Relaxed structures: Na2PtH4

In Na2PtH4, a fraction x of the Na atoms was replaced by Li. Every composition used one cell of 7 atoms with 2 of these sites, and the atoms and the lattice relaxed.

Na2PtH4 (I4/mmm), relaxed in PBE (VASP):
{"group": "I4/mmm", "cell": {"a": 5.27, "c": 6.726}, "sites": [["H", "8h", 0.2222, 0.2222, 0], ["Na", "4d", 0, 0.5, 0.25], ["Pt", "2a", 0, 0, 0]]}

Na2PtH4 (I4/mmm), relaxed in r2SCAN (GPAW):
{"group": "I4/mmm", "cell": {"a": 5.2, "c": 6.62}, "sites": [["H", "8h", 0.2232, 0.2232, 0], ["Na", "4d", 0, 0.5, 0.25], ["Pt", "2a", 0, 0, 0]]}

NaLiPtH4 (I-4m2), relaxed in r2SCAN (GPAW):
{"group": "I-4m2", "cell": {"a": 5.021, "c": 6.266}, "sites": [["H", "8g", 0.2309, 0.2309, 0], ["Li", "2c", 0, 0.5, 0.25], ["Na", "2d", 0, 0.5, 0.75], ["Pt", "2a", 0, 0, 0]]}

Li2PtH4 (I4/mmm), relaxed in PBE (VASP):
{"group": "I4/mmm", "cell": {"a": 4.798, "c": 5.801}, "sites": [["H", "8h", 0.2434, 0.2434, 0], ["Li", "4d", 0, 0.5, 0.25], ["Pt", "2a", 0, 0, 0]]}

Li2PtH4 (I4/mmm), relaxed in r2SCAN (GPAW):
{"group": "I4/mmm", "cell": {"a": 4.79, "c": 5.783}, "sites": [["H", "8h", 0.2416, 0.2416, 0], ["Li", "4d", 0, 0.5, 0.25], ["Pt", "2a", 0, 0, 0]]}
